Crystal record: NiRu3GeSi (Pmn21)

This crystal was derived from Ni4GeSi (Pmn21; itself made from Ni2Si by substitution) by replacing 75% of the Ni by Ru in an ordered pattern.

The DFT code relaxed the cell in PBEsol, with the DFT code's soft PAW datasets, plane waves to 420 eV, Gaussian smearing of 0.1 eV. A copy was also relaxed with the machine-learned potential MACE-MPA-0 and r2SCAN.

Computing times, on virtual CPUs of a shared Intel Xeon (Granite Rapids) server
Method | k-points | One run
PBEsol | 9×7×5 | 4.8 min on 1 CPU
r2SCAN | 9×7×5 | 2.6 min on 2 CPUs
MACE-MPA-0 | n/a | under 1 s on 1 CPU
One run is the wall time to compute the 12-atom cell from scratch, at fixed geometry with those k-points, plus any analysis of its bands, orbitals and charges, which differs between methods.

The density of states is a broadened average over interpolated bands, and can be 20% or more from the value at the Fermi level itself. The properties listed below are for a state with no moment on Ni.

{"space_group": "Pmn21 (No. 31)", "abc_angstrom": [4.036, 5.135, 7.364], "angles": [90, 90, 90], "sites": [["Si", "2a", 0, 0.1138, 0.586], ["Ru", "2a", 0, 0.7006, 0.2215], ["Ni", "2a", 0, 0.1958, 0.2703], ["Ru", "2a", 0, 0.6503, 0.5934], ["Ru", "2a", 0, 0.0327, 0.9173], ["Ge", "2a", 0, 0.5178, 0.9116]]}

Property | PBEsol | MACE-MPA-0 | r2SCAN
Formation energy (eV/atom) | −0.282 | −0.282 | −0.240
Volume per atom (Å³) | 12.72 | 12.99 | 12.85
Bulk modulus (GPa) | n/a | 237 | n/a
Density of states within 0.4 eV of E_F (states/eV per atom) | 0.82 | n/a | 0.76

It has no band gap in PBEsol, and the states at the Fermi level are mainly Ru d and Ni d.

At 0 K, MACE-MPA-0 finds no imaginary vibration in a supercell of 48 atoms. Its PBEsol energy of mixing from Ni4GeSi and Ru4GeSi in the Pmn21 structure is +40 meV/atom.